Relaxed structures from a DFT study of interstitial Cr in AlF3 (R-3c)

They can include metastable forms and reference structures, such as a clean host or a free molecule. Learned potentials proposed many of the starting structures, and made any amorphous part.

A periodic cell (16 Al, 1 Cr and 48 F atoms, charge +5, net moment 1 μB), relaxed in HSE06:
65
Lattice="-4.884 -8.4593 0 -9.768 0 0 -4.884 -2.8198 -8.323" pbc="T T T"
Al -16.994 -7.057 -8.287
F -11.458 -5.607 -7.405
F -8.918 -4.205 -7.362
F -14.137 -9.869 -7.308
F -9.321 -9.83 -7.318
F -13.651 -7.327 -7.291
F -8.958 -7.093 -7.321
F -13.622 -3.882 -7.259
F -6.375 -3.12 -7.278
F -16.133 -8.172 -7.239
F -11.269 -8.192 -7.217
F -6.833 -5.655 -7.155
F -11.198 -3.054 -7.2
Al -14.621 -8.463 -6.301
Al -9.751 -8.461 -6.321
Al -12.176 -4.249 -6.3
Al -7.357 -4.184 -6.293
F -15.562 -9.612 -5.26
F -8.284 -8.783 -5.288
F -13.199 -5.333 -5.278
F -10.745 -4.625 -5.262
F -7.837 -2.78 -5.27
F -13.177 -8.743 -5.233
F -10.245 -7.179 -5.179
F -15.102 -7.072 -5.247
F -8.234 -5.243 -5.153
F -10.58 -9.883 -5.132
F -5.726 -4.234 -5.101
F -12.9 -2.809 -5.063
Al -9.676 -5.758 -4.307
Al -16.917 -9.741 -4.207
Al -14.584 -5.809 -4.19
Al -12.432 -9.842 -4.118
Cr -4.875 -2.771 -4.108
F -6.822 -8.425 -3.152
F -8.727 -6.764 -3.209
F -6.238 -5.951 -3.158
F -4.348 -4.18 -3.216
F -6.412 -2.549 -3.194
F -3.988 -1.61 -3.197
F -11.818 -8.472 -3.123
F -13.507 -6.677 -3.134
F -11.155 -5.745 -3.12
F -11.288 -2.468 -3.102
F -8.887 -1.848 -3.125
F -9.644 -4.451 -3.002
Al -7.311 -7.07 -2.102
Al -9.869 -2.763 -1.965
Al -12.279 -7.1 -1.947
F -8.357 -8.181 -1.071
F -10.77 -7.28 -1.09
F -7.827 -5.7 -1.107
F -8.335 -3.207 -1.093
F -13.24 -8.197 -1.016
F -5.898 -7.369 -1.046
F -12.67 -5.617 -0.986
F -10.748 -3.904 -0.974
F -10.268 -1.4 -0.972
F -5.861 -4.004 -0.932
F -3.399 -3.08 -0.893
F -5.436 -1.366 -0.93
Al -9.812 -8.318 -0.056
Al -7.413 -4.377 -0.074
Al -4.92 -2.799 -0.089
Al -4.923 -8.445 -0.002

A periodic cell (16 Al, 1 Cr and 48 F atoms, charge +5, net moment 1 μB), relaxed in HSE06:
65
Lattice="-4.884 -8.4593 0 -9.768 0 0 -4.884 -2.8198 -8.323" pbc="T T T"
Al -4.911 -2.813 -8.298
F -8.951 -7.1 -7.362
F -11.445 -5.62 -7.361
F -8.917 -4.204 -7.363
F -14.157 -9.877 -7.297
F -9.36 -9.824 -7.287
F -16.138 -8.183 -7.29
F -13.676 -7.312 -7.292
F -13.598 -3.888 -7.294
F -6.363 -3.189 -7.287
F -11.275 -8.168 -7.172
F -6.826 -5.674 -7.169
F -11.206 -3.076 -7.16
Al -14.653 -8.455 -6.309
Al -9.748 -8.419 -6.278
Al -12.194 -4.273 -6.275
Al -7.374 -4.229 -6.272
F -15.6 -9.595 -5.265
F -8.284 -8.782 -5.276
F -13.195 -8.712 -5.261
F -15.164 -7.066 -5.259
F -13.236 -5.363 -5.286
F -7.821 -2.779 -5.295
F -10.181 -7.104 -5.171
F -8.297 -5.267 -5.175
F -10.836 -4.574 -5.168
F -10.611 -9.825 -5.082
F -5.732 -4.274 -5.094
F -12.974 -2.828 -5.092
Al -12.416 -9.822 -4.189
Al -16.939 -9.727 -4.185
Al -14.613 -5.82 -4.196
Al -9.75 -5.649 -4.17
Cr -4.883 -2.809 -4.109
F -4.347 -4.209 -3.187
F -6.401 -2.627 -3.233
F -3.932 -1.672 -3.179
F -11.806 -8.53 -3.123
F -6.85 -8.403 -3.131
F -13.61 -6.769 -3.147
F -8.735 -6.717 -3.146
F -11.195 -6.006 -3.134
F -6.253 -5.946 -3.122
F -9.384 -4.236 -3.123
F -11.263 -2.453 -3.129
F -8.848 -1.74 -3.144
Al -12.219 -7.054 -2.09
Al -7.325 -7.043 -2.084
Al -9.773 -2.823 -2.084
F -8.401 -8.159 -1.073
F -12.636 -5.582 -1.07
F -8.279 -3.17 -1.065
F -13.24 -8.098 -1.029
F -5.925 -7.397 -1.016
F -10.832 -7.334 -1.03
F -7.813 -5.7 -1.046
F -10.705 -3.895 -1.033
F -10.154 -1.407 -1.034
F -5.852 -4.013 -0.909
F -3.377 -3.06 -0.902
F -5.441 -1.393 -0.904
Al -4.894 -2.826 -0.077
Al -9.843 -8.35 -0.007
Al -7.402 -4.356 -0.029
Al -12.074 -4.223 -0.014

A periodic cell (16 Al, 1 Cr and 48 F atoms, charge +5, net moment 1 μB), relaxed in DD-RSH-CAM:
65
Lattice="-4.884 -8.4593 0 -9.768 0 0 -4.884 -2.8198 -8.323" pbc="T T T"
Al -5.121 -2.887 -8.202
F -8.944 -7.152 -7.37
F -11.493 -5.587 -7.371
F -14.281 -9.893 -7.297
F -9.491 -9.861 -7.346
F -16.094 -8.09 -7.282
F -13.631 -7.407 -7.277
F -8.956 -4.254 -7.314
F -6.513 -3.214 -7.264
F -6.904 -5.663 -7.159
F -13.645 -3.79 -7.248
F -11.234 -3.115 -7.216
F -11.246 -8.093 -7.119
Al -14.656 -8.464 -6.297
Al -9.737 -8.41 -6.284
Al -12.195 -4.27 -6.272
Al -7.457 -4.254 -6.242
F -8.3 -8.883 -5.359
F -15.657 -9.519 -5.261
F -13.234 -8.828 -5.265
F -13.252 -5.33 -5.293
F -15.044 -7.066 -5.239
F -10.045 -7.094 -5.153
F -10.812 -4.598 -5.238
F -7.808 -2.807 -5.249
F -10.586 -9.853 -5.108
F -8.273 -5.259 -5.131
F -5.731 -4.202 -5.104
F -12.963 -2.882 -5.061
Al -12.409 -9.846 -4.167
Al -16.967 -9.715 -4.179
Al -14.57 -5.835 -4.152
Al -9.701 -5.588 -4.156
Cr -4.891 -2.823 -4.147
F -4.357 -4.239 -3.261
F -6.369 -2.565 -3.251
F -3.961 -1.651 -3.284
F -11.832 -8.455 -3.2
F -6.99 -8.37 -3.168
F -11.139 -5.902 -3.225
F -9.409 -4.139 -3.18
F -13.557 -6.733 -3.077
F -8.717 -6.576 -3.071
F -6.203 -6.01 -3.139
F -11.213 -2.336 -3.122
F -8.768 -1.728 -3.052
Al -12.047 -6.902 -2.251
Al -7.334 -7.045 -2.079
Al -9.762 -2.821 -2.073
F -13.128 -8.299 -1.06
F -5.913 -7.538 -1.072
F -10.893 -7.426 -1.09
F -12.537 -5.635 -1.066
F -10.767 -3.829 -1.063
F -8.426 -8.107 -1.03
F -7.658 -5.733 -0.992
F -8.326 -3.259 -1.03
F -10.082 -1.421 -0.974
F -5.868 -3.97 -0.852
F -3.424 -3.115 -0.863
F -5.382 -1.405 -0.874
Al -9.861 -8.342 -0.046
Al -7.397 -4.361 -0.015
Al -12.071 -4.221 -0.031
Al -4.901 -2.825 -0.021

A periodic cell (16 Al, 1 Cr and 48 F atoms, charge +4, net moment 2 μB), relaxed in DD-RSH-CAM:
65
Lattice="-4.884 -8.4593 0 -9.768 0 0 -4.884 -2.8198 -8.323" pbc="T T T"
F -8.967 -7.12 -7.363
F -11.45 -5.6 -7.363
F -8.897 -4.205 -7.362
F -14.251 -9.883 -7.28
F -9.468 -9.82 -7.306
F -16.092 -8.104 -7.279
F -13.629 -7.4 -7.279
F -13.543 -3.813 -7.302
F -6.304 -3.29 -7.301
F -11.251 -8.087 -7.135
F -6.916 -5.7 -7.132
F -11.151 -3.137 -7.134
Al -14.658 -8.462 -6.295
Al -9.737 -8.414 -6.285
Al -12.189 -4.285 -6.286
Al -7.39 -4.225 -6.285
F -15.662 -9.52 -5.255
F -13.24 -8.803 -5.256
F -8.288 -8.847 -5.338
F -15.07 -7.062 -5.257
F -13.294 -5.317 -5.336
F -7.736 -2.754 -5.334
F -10.066 -7.108 -5.162
F -8.355 -5.161 -5.159
F -10.896 -4.652 -5.16
F -10.566 -9.828 -5.092
F -5.748 -4.242 -5.084
F -12.996 -2.86 -5.086
Al -12.412 -9.843 -4.173
Al -16.98 -9.717 -4.173
Al -14.585 -5.824 -4.174
Cr -4.892 -2.809 -4.16
Al -9.773 -5.642 -4.107
F -4.341 -4.205 -3.278
F -6.373 -2.599 -3.272
F -3.96 -1.647 -3.272
F -6.961 -8.384 -3.155
F -13.553 -6.701 -3.155
F -8.805 -1.837 -3.153
F -11.867 -8.554 -3.142
F -8.676 -6.604 -3.119
F -11.155 -6.11 -3.119
F -6.204 -5.996 -3.14
F -9.488 -4.212 -3.117
F -11.25 -2.372 -3.14
Al -7.333 -7.051 -2.073
Al -12.213 -7.049 -2.073
Al -9.775 -2.825 -2.071
F -8.435 -8.103 -1.044
F -13.275 -8.008 -1.047
F -5.973 -7.491 -1.045
F -10.871 -7.41 -1.019
F -7.692 -5.708 -1.019
F -12.575 -5.568 -1.044
F -10.757 -3.807 -1.016
F -8.31 -3.254 -1.042
F -10.072 -1.427 -1.043
F -5.859 -3.968 -0.857
F -3.413 -3.089 -0.856
F -5.397 -1.408 -0.857
Al -14.657 -8.461 -0.049
Al -9.847 -8.343 -0.026
Al -7.396 -4.357 -0.025
Al -12.078 -4.226 -0.023
Al -4.89 -2.821 -0.022

A periodic cell (16 Al, 1 Cr and 48 F atoms, charge +3, net moment 3 μB), relaxed in DD-RSH-CAM:
65
Lattice="-4.884 -8.4593 0 -9.768 0 0 -4.884 -2.8198 -8.323" pbc="T T T"
F -8.98 -7.13 -7.359
F -11.458 -5.584 -7.359
F -8.882 -4.211 -7.358
F -14.254 -9.875 -7.278
F -9.487 -9.818 -7.308
F -16.083 -8.104 -7.278
F -13.635 -7.406 -7.278
F -13.533 -3.801 -7.307
F -6.299 -3.307 -7.309
F -11.264 -8.07 -7.142
F -6.924 -5.719 -7.141
F -11.132 -3.135 -7.143
Al -14.657 -8.461 -6.264
Al -9.783 -8.435 -6.245
Al -7.348 -4.253 -6.245
Al -12.187 -4.235 -6.246
F -8.298 -8.832 -5.36
F -13.274 -5.322 -5.358
F -7.747 -2.768 -5.36
F -15.672 -9.507 -5.236
F -13.243 -8.818 -5.237
F -15.054 -7.058 -5.238
F -10.081 -7.088 -5.157
F -8.364 -5.183 -5.154
F -10.872 -4.649 -5.155
F -10.647 -9.689 -5.135
F -5.829 -4.372 -5.132
F -12.842 -2.861 -5.133
Al -12.371 -9.855 -4.159
Al -17.008 -9.744 -4.159
Al -14.593 -5.785 -4.159
Cr -4.891 -2.816 -4.244
Al -9.773 -5.641 -4.102
F -4.371 -4.294 -3.301
F -6.427 -2.536 -3.297
F -3.873 -1.634 -3.297
F -6.942 -8.387 -3.158
F -13.567 -6.721 -3.157
F -8.811 -1.818 -3.159
F -11.884 -8.522 -3.121
F -8.693 -6.619 -3.107
F -11.161 -6.089 -3.108
F -6.225 -6.028 -3.123
F -9.468 -4.218 -3.106
F -11.213 -2.374 -3.122
Al -12.221 -7.052 -2.081
Al -7.327 -7.056 -2.081
Al -9.771 -2.815 -2.081
F -8.429 -8.098 -1.034
F -13.279 -8 -1.035
F -5.977 -7.498 -1.036
F -10.869 -7.409 -1.02
F -7.692 -5.706 -1.02
F -12.572 -5.575 -1.037
F -10.756 -3.806 -1.018
F -8.316 -3.249 -1.036
F -10.062 -1.425 -1.037
F -5.869 -3.958 -0.858
F -3.414 -3.102 -0.858
F -5.383 -1.403 -0.858
Al -14.657 -8.461 -0.037
Al -9.841 -8.343 -0.021
Al -7.399 -4.348 -0.021
Al -12.08 -4.232 -0.021
Al -4.889 -2.821 -0.021

A periodic cell (16 Al, 1 Cr and 48 F atoms, charge +2, net moment 4 μB), relaxed in DD-RSH-CAM:
65
Lattice="-4.884 -8.4593 0 -9.768 0 0 -4.884 -2.8198 -8.323" pbc="T T T"
Al -19.504 -11.257 -8.312
Al -14.664 -11.249 -8.298
Al -17.067 -7.053 -8.31
Al -12.209 -7.034 -8.27
F -9.472 -9.852 -7.287
F -14.328 -9.848 -7.292
F -16.018 -8.013 -7.288
F -11.115 -7.984 -7.305
F -13.589 -7.478 -7.313
F -8.682 -7.477 -7.294
F -11.892 -5.607 -7.316
F -7.016 -5.635 -7.263
F -13.564 -3.768 -7.28
F -6.232 -3.26 -7.267
F -11.134 -3.227 -7.281
F -8.704 -3.759 -7.25
Al -14.665 -8.457 -6.274
Al -9.735 -8.448 -6.26
Al -12.182 -4.193 -6.262
Al -7.321 -4.213 -6.299
F -15.703 -9.408 -5.208
F -10.836 -9.384 -5.204
F -13.285 -8.864 -5.241
F -8.385 -8.901 -5.211
F -14.936 -7.036 -5.223
F -10.033 -7.039 -5.214
F -13.241 -5.177 -5.219
F -10.811 -4.664 -5.217
F -12.494 -2.819 -5.199
F -8.341 -5.141 -5.123
F -5.979 -4.672 -5.121
F -7.559 -2.836 -5.118
Al -17.074 -9.864 -4.202
Al -12.226 -9.74 -4.207
Al -14.544 -5.679 -4.223
Al -9.8 -5.658 -4.181
F -6.297 -6.08 -3.15
F -7.026 -8.469 -3.129
F -11.918 -8.408 -3.129
F -13.578 -6.565 -3.103
F -8.665 -6.563 -3.108
F -11.127 -6.054 -3.114
F -9.365 -4.212 -3.125
Cr -7.083 -4.208 -3.115
F -4.712 -4.207 -3.13
F -11.126 -2.368 -3.135
F -6.291 -2.332 -3.093
F -8.661 -1.865 -3.137
F -3.807 -1.849 -3.142
Al -9.803 -2.767 -2.069
Al -7.344 -7.146 -2.043
Al -12.191 -7.019 -2.049
Al -4.774 -2.742 -2.031
F -7.568 -5.595 -1.121
F -5.987 -3.764 -1.145
F -8.344 -3.286 -1.124
F -13.271 -7.984 -1.042
F -8.4 -8.032 -1.014
F -10.819 -7.486 -1.049
F -5.954 -7.501 -1.046
F -12.49 -5.61 -1.045
F -10.813 -3.761 -1.034
F -3.477 -3.257 -1.036
F -10.034 -1.387 -1.035
F -5.168 -1.399 -1.013

A periodic cell (16 Al, 1 Cr and 48 F atoms, charge +1, net moment 5 μB), relaxed in DD-RSH-CAM:
65
Lattice="-4.884 -8.4593 0 -9.768 0 0 -4.884 -2.8198 -8.323" pbc="T T T"
Al -12.195 -7.052 -8.302
F -14.343 -9.874 -7.295
F -9.456 -9.873 -7.295
F -16.006 -8.015 -7.297
F -11.108 -8.002 -7.308
F -13.561 -7.521 -7.308
F -8.68 -7.503 -7.297
F -11.917 -5.637 -7.306
F -7.032 -5.65 -7.284
F -13.564 -3.784 -7.297
F -8.678 -3.767 -7.286
F -11.123 -3.272 -7.298
F -6.225 -3.284 -7.287
Al -14.648 -8.47 -6.269
Al -9.741 -8.467 -6.269
Al -12.197 -4.219 -6.269
Al -7.311 -4.233 -6.29
F -15.711 -9.414 -5.217
F -10.837 -9.397 -5.233
F -13.282 -8.911 -5.221
F -8.391 -8.915 -5.217
F -14.905 -7.054 -5.235
F -10.041 -7.062 -5.223
F -13.262 -5.18 -5.22
F -8.405 -5.153 -5.191
F -10.842 -4.702 -5.233
F -5.967 -4.719 -5.192
F -12.483 -2.824 -5.219
F -7.561 -2.824 -5.194
Al -17.079 -9.872 -4.199
Al -12.194 -9.808 -4.196
Al -14.583 -5.675 -4.195
Al -9.809 -5.673 -4.195
F -7.038 -8.478 -3.135
F -11.922 -8.449 -3.132
F -13.541 -6.593 -3.133
F -8.653 -6.557 -3.135
F -6.191 -6.176 -3.136
F -11.124 -6.119 -3.134
F -9.554 -4.234 -3.133
Cr -7.311 -4.232 -3.135
F -4.629 -4.234 -3.133
F -11.123 -2.348 -3.137
F -6.189 -2.29 -3.136
F -8.652 -1.911 -3.135
F -3.772 -1.875 -3.137
Al -12.195 -7.052 -2.07
Al -7.31 -7.116 -2.074
Al -9.809 -2.792 -2.074
Al -4.814 -2.79 -2.074
F -13.274 -8.007 -1.05
F -10.827 -7.508 -1.052
F -12.483 -5.639 -1.053
F -7.561 -5.639 -1.079
F -5.967 -3.744 -1.077
F -8.405 -3.311 -1.077
F -8.396 -8.011 -1.046
F -5.952 -7.525 -1.036
F -10.842 -3.761 -1.036
F -3.495 -3.283 -1.047
F -10.041 -1.401 -1.049
F -5.138 -1.408 -1.038
Al -14.625 -8.457 -0.001
Al -9.764 -8.454 -0.001
Al -12.197 -4.246 -0.001

A periodic cell (16 Al, 1 Cr and 48 F atoms, net moment 4 μB), relaxed in DD-RSH-CAM:
65
Lattice="-4.884 -8.4593 0 -9.768 0 0 -4.884 -2.8198 -8.323" pbc="T T T"
Al -14.655 -11.256 -8.304
Al -7.339 -7.055 -8.305
Al -4.91 -2.854 -8.284
F -8.704 -3.798 -7.35
F -9.484 -9.889 -7.278
F -16.015 -8.032 -7.314
F -11.132 -8.022 -7.337
F -13.576 -7.511 -7.328
F -8.705 -7.522 -7.255
F -6.967 -5.665 -7.311
F -11.902 -5.634 -7.321
F -13.584 -3.82 -7.265
F -11.145 -3.272 -7.289
F -6.288 -3.279 -7.288
F -14.346 -9.864 -7.232
Al -9.803 -8.48 -6.246
Al -14.657 -8.414 -6.243
Al -7.395 -4.282 -6.242
Al -12.204 -4.241 -6.245
F -8.729 -5.525 -5.502
F -14.963 -6.965 -5.268
F -7.855 -2.544 -5.278
F -10.87 -9.46 -5.239
F -15.737 -9.369 -5.203
F -8.437 -8.903 -5.187
F -10.855 -4.611 -5.18
F -12.523 -2.815 -5.224
F -13.304 -8.689 -5.124
F -10.306 -7.183 -5.132
F -13.03 -5.361 -5.143
F -5.394 -4.436 -5.135
Al -17.103 -9.869 -4.194
Al -12.251 -9.758 -4.192
Al -9.874 -5.724 -4.233
Al -14.473 -5.643 -4.176
Cr -7.275 -4.262 -3.525
F -8.664 -6.563 -3.171
F -9.495 -4.239 -3.177
F -11.123 -2.352 -3.158
F -6.213 -2.343 -3.168
F -11.868 -8.464 -3.061
F -7.057 -8.474 -3.125
F -13.558 -6.683 -3.1
F -11.145 -6.086 -3.064
F -6.172 -6.14 -3.145
F -3.781 -1.884 -3.125
F -8.672 -1.843 -3.067
F -4.484 -4.295 -2.951
Al -7.312 -7.083 -2.093
Al -9.81 -2.816 -2.087
Al -4.836 -2.792 -2.059
Al -12.216 -7.06 -2.022
F -8.43 -7.952 -1.051
F -7.566 -5.621 -1.107
F -10.881 -3.807 -1.097
F -5.986 -3.719 -1.067
F -8.432 -3.313 -1.073
F -5.184 -1.355 -1.086
F -13.292 -8.035 -1
F -10.857 -7.455 -0.976
F -5.965 -7.535 -1.046
F -12.558 -5.635 -1.026
F -3.529 -3.216 -0.959
F -10.078 -1.437 -1.023
Al -7.324 -4.224 -0.007

A periodic cell (16 Al, 1 Cr and 48 F atoms, charge -4, net moment 4 μB), relaxed in DD-RSH-CAM:
65
Lattice="-4.884 -8.4593 0 -9.768 0 0 -4.884 -2.8198 -8.323" pbc="T T T"
Al -4.867 -2.798 -8.207
F -8.799 -7.638 -7.597
F -16.059 -8.079 -7.367
F -11.157 -8.03 -7.363
F -11.863 -5.605 -7.39
F -8.648 -3.688 -7.408
F -14.321 -9.779 -7.266
F -13.601 -7.37 -7.26
F -7.089 -5.689 -7.327
F -9.584 -9.831 -7.231
F -13.357 -3.661 -7.235
F -11.034 -3.2 -7.232
F -6.145 -3.453 -7.146
Al -14.675 -8.348 -6.214
Al -9.761 -8.344 -6.179
Al -11.988 -4.261 -6.202
Al -7.448 -4.226 -6.174
F -8.72 -7.049 -5.47
F -8.343 -9.255 -5.36
F -15.13 -7.011 -5.353
F -10.602 -4.856 -5.37
F -13.153 -5.16 -5.271
F -7.71 -2.509 -5.328
F -15.653 -9.413 -5.177
F -10.815 -9.386 -5.165
F -13.273 -8.707 -5.166
F -10.863 -7.148 -5.214
F -4.635 -3.016 -5.112
F -12.037 -2.958 -4.979
Al -4.919 -4.571 -4.615
Al -12.207 -9.745 -4.176
Al -9.689 -6.254 -4.15
Al -17.053 -9.852 -4.145
Cr -7.205 -5.264 -3.999
F -7.133 -8.334 -3.273
F -9.5 -7.819 -3.227
F -9.625 -3.953 -3.156
F -13.543 -6.649 -3.124
F -11.108 -6.029 -3.059
F -6.247 -2.323 -3.098
F -8.665 -1.716 -3.085
F -11.9 -8.467 -3.017
F -4.362 -4.134 -2.961
F -3.75 -1.801 -3.042
F -11.127 -2.047 -2.882
F -6.308 -6.17 -2.544
Al -7.841 -6.968 -2.336
Al -12.27 -6.986 -2.122
Al -9.733 -2.732 -2.051
Al -4.868 -2.738 -2.052
F -12.463 -5.524 -1.154
F -8.47 -7.98 -1.062
F -5.96 -3.772 -1.077
F -8.329 -3.27 -1.095
F -10.9 -7.419 -0.958
F -10.826 -3.703 -0.999
F -3.519 -3.122 -0.982
F -5.25 -1.348 -1.019
F -13.277 -7.897 -0.942
F -7.892 -5.663 -0.891
F -9.837 -1.463 -0.859
F -6.061 -7.768 -0.846
Al -9.776 -8.36 -0.002
Al -7.341 -4.26 -0.025
Al -2.458 -4.215 -0.032

A periodic cell (16 Al, 1 Cr and 48 F atoms, charge +5, net moment 3 μB), relaxed in DD-RSH-CAM:
65
Lattice="-4.884 -8.4593 0 -9.768 0 0 -4.884 -2.8198 -8.323" pbc="T T T"
Al -5.119 -2.89 -8.205
F -8.94 -7.159 -7.373
F -11.494 -5.593 -7.372
F -14.289 -9.891 -7.291
F -9.489 -9.869 -7.333
F -16.095 -8.087 -7.281
F -13.633 -7.403 -7.276
F -8.957 -4.249 -7.318
F -13.644 -3.811 -7.266
F -6.507 -3.22 -7.266
F -6.904 -5.663 -7.161
F -11.24 -3.119 -7.215
F -11.244 -8.096 -7.124
Al -14.661 -8.457 -6.294
Al -9.737 -8.409 -6.283
Al -12.199 -4.283 -6.28
Al -7.454 -4.254 -6.246
F -15.668 -9.509 -5.259
F -8.309 -8.883 -5.34
F -13.239 -8.824 -5.265
F -13.246 -5.334 -5.285
F -15.045 -7.06 -5.235
F -10.047 -7.088 -5.161
F -10.814 -4.595 -5.24
F -7.795 -2.806 -5.25
F -10.598 -9.832 -5.095
F -8.273 -5.256 -5.133
F -5.715 -4.223 -5.11
F -13.007 -2.884 -5.092
Al -12.401 -9.835 -4.175
Al -16.968 -9.706 -4.165
Al -9.702 -5.588 -4.159
Cr -4.884 -2.822 -4.159
Al -14.574 -5.825 -4.145
F -6.347 -2.576 -3.263
F -3.913 -1.699 -3.253
F -11.834 -8.453 -3.196
F -6.983 -8.37 -3.152
F -11.138 -5.903 -3.226
F -4.381 -4.234 -3.243
F -9.404 -4.145 -3.179
F -13.559 -6.727 -3.075
F -8.717 -6.58 -3.076
F -6.209 -6.013 -3.133
F -11.2 -2.343 -3.14
F -8.752 -1.737 -3.058
Al -12.048 -6.897 -2.249
Al -7.339 -7.042 -2.073
Al -9.756 -2.821 -2.078
F -13.137 -8.281 -1.059
F -5.917 -7.529 -1.062
F -10.898 -7.426 -1.085
F -12.535 -5.629 -1.067
F -10.765 -3.822 -1.063
F -8.431 -8.103 -1.026
F -7.669 -5.729 -0.991
F -8.323 -3.257 -1.031
F -10.08 -1.413 -0.992
F -5.868 -3.974 -0.853
F -3.421 -3.111 -0.862
F -5.389 -1.405 -0.874
Al -9.864 -8.342 -0.04
Al -7.398 -4.361 -0.014
Al -12.069 -4.219 -0.033
Al -4.901 -2.826 -0.031

A periodic cell (16 Al and 48 F atoms), relaxed in DD-RSH-CAM:
64
Lattice="-4.884 -8.4593 0 -9.768 0 0 -4.884 -2.8198 -8.323" pbc="T T T"
Al -4.889 -2.823 -8.298
F -8.995 -7.133 -7.373
F -11.457 -5.555 -7.376
F -8.875 -4.275 -7.368
F -9.532 -9.814 -7.298
F -16.056 -8.088 -7.252
F -13.622 -7.436 -7.251
F -13.507 -3.763 -7.292
F -6.289 -3.354 -7.3
F -14.286 -9.866 -7.25
F -11.267 -8.032 -7.166
F -6.934 -5.75 -7.169
F -11.102 -3.138 -7.179
Al -9.854 -8.476 -6.164
Al -7.272 -4.31 -6.159
Al -12.181 -4.15 -6.162
Al -14.654 -8.459 -6.145
F -8.335 -8.784 -5.393
F -13.198 -5.323 -5.389
F -7.777 -2.837 -5.395
F -15.723 -9.451 -5.173
F -10.854 -9.473 -5.174
F -13.261 -8.892 -5.178
F -14.978 -7.034 -5.18
F -10.113 -7.044 -5.153
F -5.902 -4.661 -5.174
F -10.801 -4.643 -5.164
F -12.539 -2.79 -5.169
F -8.373 -5.256 -5.142
Al -7.395 -9.827 -4.115
Al -14.583 -5.607 -4.113
Al -9.771 -5.643 -4.098
Al -7.337 -1.492 -4.12
F -6.919 -8.382 -3.165
F -13.59 -6.755 -3.161
F -4.244 -4.358 -3.224
F -6.537 -2.612 -3.228
F -8.826 -1.794 -3.165
F -3.882 -1.5 -3.226
F -11.897 -8.505 -3.058
F -8.716 -6.625 -3.073
F -11.165 -6.066 -3.097
F -6.235 -6.045 -3.061
F -9.456 -4.229 -3.088
F -11.191 -2.366 -3.052
Al -12.256 -7.06 -2.109
Al -7.3 -7.072 -2.1
Al -9.765 -2.787 -2.102
F -8.415 -8.068 -0.995
F -13.295 -7.974 -0.996
F -5.986 -7.529 -1.002
F -10.873 -7.393 -1.022
F -7.684 -5.706 -1.006
F -12.555 -5.604 -1.005
F -10.747 -3.813 -1.008
F -8.346 -3.253 -1.004
F -10.027 -1.427 -0.996
F -5.885 -3.95 -0.863
F -3.39 -3.123 -0.869
F -5.369 -1.369 -0.872
Al -4.876 -2.809 -0.081
Al -9.839 -8.331 -0.022
Al -7.393 -4.329 -0.009
Al -12.087 -4.247 -0.012

A periodic cell (16 Al, 1 Cr and 48 F atoms, charge +5, net moment 1 μB), relaxed in HSE06:
65
Lattice="-4.884 -8.4593 0 -9.768 0 0 -4.884 -2.8198 -8.323" pbc="T T T"
Al -5.083 -2.844 -8.213
F -8.943 -7.112 -7.364
F -11.467 -5.612 -7.366
F -14.18 -9.895 -7.305
F -9.382 -9.847 -7.327
F -16.133 -8.168 -7.285
F -13.674 -7.326 -7.283
F -8.965 -4.245 -7.33
F -6.518 -3.138 -7.268
F -11.27 -8.165 -7.157
F -6.827 -5.648 -7.191
F -13.677 -3.852 -7.23
F -11.27 -3.065 -7.237
Al -14.648 -8.466 -6.31
Al -9.745 -8.411 -6.274
Al -12.196 -4.263 -6.26
Al -7.433 -4.247 -6.243
F -15.592 -9.608 -5.273
F -8.274 -8.819 -5.317
F -13.188 -8.741 -5.269
F -13.23 -5.372 -5.254
F -15.14 -7.076 -5.248
F -10.153 -7.09 -5.165
F -8.246 -5.329 -5.154
F -10.772 -4.532 -5.238
F -7.861 -2.807 -5.228
F -10.619 -9.849 -5.106
F -5.729 -4.201 -5.12
F -12.932 -2.859 -5.048
Al -12.404 -9.824 -4.17
Al -16.929 -9.737 -4.189
Al -9.714 -5.602 -4.154
Al -14.597 -5.861 -4.149
Cr -4.897 -2.823 -4.1
F -11.762 -8.457 -3.178
F -6.874 -8.393 -3.158
F -11.207 -5.839 -3.213
F -9.308 -4.157 -3.179
F -4.383 -4.25 -3.185
F -6.391 -2.587 -3.181
F -3.99 -1.605 -3.247
F -13.631 -6.825 -3.064
F -8.775 -6.691 -3.095
F -6.276 -5.944 -3.149
F -11.243 -2.425 -3.11
F -8.815 -1.646 -3.062
Al -12.086 -6.915 -2.23
Al -7.342 -7.052 -2.086
Al -9.747 -2.829 -2.083
F -5.869 -7.427 -1.065
F -10.848 -7.348 -1.075
F -12.637 -5.646 -1.051
F -10.71 -3.911 -1.064
F -13.095 -8.371 -1.027
F -8.372 -8.185 -1.045
F -7.786 -5.721 -1.02
F -8.283 -3.166 -1.036
F -10.137 -1.397 -0.995
F -5.853 -4.017 -0.898
F -3.389 -3.082 -0.913
F -5.425 -1.404 -0.919
Al -4.899 -2.832 -0.059
Al -9.839 -8.35 -0.048
Al -7.407 -4.357 -0.032
Al -12.066 -4.231 -0.036
